Crystal record: ThAu2B2C (I4/mmm)

This crystal was modelled from ThPt2B2C (I4/mmm) by replacing Pt by Au.

The DFT code relaxed the cell in PBEsol, with the DFT code's soft PAW datasets, plane waves to 420 eV, Gaussian smearing of 0.1 eV. A copy was also relaxed with the hybrid HSE06, the machine-learned potential PET-OMat-S and r2SCAN.

Computing times, on virtual CPUs of a shared Intel Xeon server
Method | k-points | One run
PBEsol | 11×11×11 | 54 s on 1 CPU
r2SCAN | 11×11×11 | 63 s on 1 CPU
HSE06 | 9×9×9 | 2 min on 16 CPUs
HISS | 9×9×9 | 3.1 min on 16 CPUs
PET-OMat-S | n/a | under 1 s on 1 CPU
One run is the wall time to compute the 6-atom cell from scratch, at fixed geometry with those k-points, plus any analysis of its bands, orbitals and charges, which differs between methods.

A machine-learned potential finds that this structure, once disturbed, distorts and gains at least 28 meV per atom. The formation energy's elemental references include diamond-cubic C. HSE06 tends to make a metal's bands too wide and its moments too large, so a GGA is often nearer to measurement. The density of states is a broadened average over interpolated bands, and can be 20% or more from the value at the Fermi level itself.

The crystal is tetragonal (I4/mmm). Its primitive cell in extended XYZ format, in Å:
6
Lattice="0 -3.8466 0 -3.8466 0 0 1.9233 -1.9233 -5.6255" pbc="T T T"
B 0 -3.847 -4.165
B -1.923 -1.923 -1.461
C -1.923 -1.923 0
Au 0 -1.923 -2.813
Au -1.923 -3.847 -2.813
Th 0 0 0

Formation energy (eV/atom): PBEsol gives −0.254, HSE06 gives −0.225, PET-OMat-S gives −0.217, r2SCAN gives −0.262
Volume per atom (Å³): PBEsol gives 13.87, HSE06 gives 14.10, PET-OMat-S gives 14.35, r2SCAN gives 14.22
Bulk modulus (GPa): PBEsol gives 192
Density of states at E_F (states/eV per atom): PBEsol gives 0.31, HSE06 gives 0.20, r2SCAN gives 0.32
Shear modulus (GPa): PBEsol gives 72
Debye temperature from elasticity (K): PBEsol gives 325

It has no band gap in PBEsol. It has none in HSE06 or HISS either.

At 0 K, PBEsol finds no imaginary vibration at the zone centre, though r2SCAN finds a vibration that is very soft or unstable.